Relaxed structures: RuIrO4

Biaxial strain was applied to RuIrO4 in the (001) plane. Positive strain is tensile. The atoms and the rest of the lattice relaxed, so that the only stress is the imposed one.

RuIrO4 (P21/c), -1.5% biaxial strain in the (001) plane, relaxed in r2SCAN (VASP):
{"group": "P2_1/c", "cell": {"a": 4.8, "b": 4.8, "c": 4.938, "beta": 90.11}, "sites": [["Ir", "2a", 0, 0, 0], ["O", "4e", 0.1498, 0.6471, 0.8505], ["O", "4e", 0.3548, 0.1486, 0.8466], ["Ru", "2d", 0.5, 0, 0.5]]}

RuIrO4 (P21/c), -1.5% biaxial strain in the (001) plane, relaxed in PBEsol (VASP):
{"group": "P2_1/c", "cell": {"a": 4.775, "b": 4.774, "c": 4.914, "beta": 90.05}, "sites": [["Ir", "2a", 0, 0, 0], ["O", "4e", 0.1493, 0.6466, 0.8505], ["O", "4e", 0.3552, 0.1483, 0.8469], ["Ru", "2d", 0.5, 0, 0.5]]}

RuIrO4 (P21/c), -3% biaxial strain in the (001) plane, relaxed in r2SCAN (VASP):
{"group": "P2_1/c", "cell": {"a": 4.727, "b": 4.727, "c": 5.011, "beta": 90.17}, "sites": [["Ir", "2a", 0, 0, 0], ["O", "4e", 0.1475, 0.6452, 0.8482], ["O", "4e", 0.3572, 0.1471, 0.8445], ["Ru", "2d", 0.5, 0, 0.5]]}

RuIrO4 (P21/c), -3% biaxial strain in the (001) plane, relaxed in PBEsol (VASP):
{"group": "P2_1/c", "cell": {"a": 4.703, "b": 4.702, "c": 4.989, "beta": 90.1}, "sites": [["Ir", "2a", 0, 0, 0], ["O", "4e", 0.147, 0.6447, 0.8481], ["O", "4e", 0.3575, 0.1466, 0.8446], ["Ru", "2d", 0.5, 0, 0.5]]}

RuIrO4 (P21/c), -4.5% biaxial strain in the (001) plane, relaxed in r2SCAN (VASP):
{"group": "P2_1/c", "cell": {"a": 4.654, "b": 4.654, "c": 5.089, "beta": 90.23}, "sites": [["Ir", "2a", 0, 0, 0], ["O", "4e", 0.145, 0.6432, 0.8455], ["O", "4e", 0.3596, 0.1454, 0.8421], ["Ru", "2d", 0.5, 0, 0.5]]}

RuIrO4 (P21/c), -4.5% biaxial strain in the (001) plane, relaxed in PBEsol (VASP):
{"group": "P2_1/c", "cell": {"a": 4.63, "b": 4.629, "c": 5.069, "beta": 90.14}, "sites": [["Ir", "2a", 0, 0, 0], ["O", "4e", 0.1445, 0.6426, 0.8453], ["O", "4e", 0.3599, 0.1448, 0.842], ["Ru", "2d", 0.5, 0, 0.5]]}

RuIrO4 (P21/c), -4.5% biaxial strain in the (001) plane, other dimensions held, relaxed in r2SCAN (VASP):
{"group": "P2_1/c", "cell": {"a": 4.654, "b": 4.654, "c": 4.871, "beta": 90.04}, "sites": [["Ir", "2a", 0, 0, 0], ["O", "4e", 0.1457, 0.6425, 0.8514], ["O", "4e", 0.3594, 0.1451, 0.847], ["Ru", "2d", 0.5, 0, 0.5]]}

RuIrO4 (P21/c), -4.5% biaxial strain in the (001) plane, other dimensions held, relaxed in PBEsol (VASP):
{"group": "P2_1/c", "cell": {"a": 4.63, "b": 4.629, "c": 4.845, "beta": 90.01}, "sites": [["Ir", "2a", 0, 0, 0], ["O", "4e", 0.1449, 0.1416, 0.6482], ["O", "4e", 0.36, 0.6444, 0.6525], ["Ru", "2d", 0.5, 0, 0.5]]}
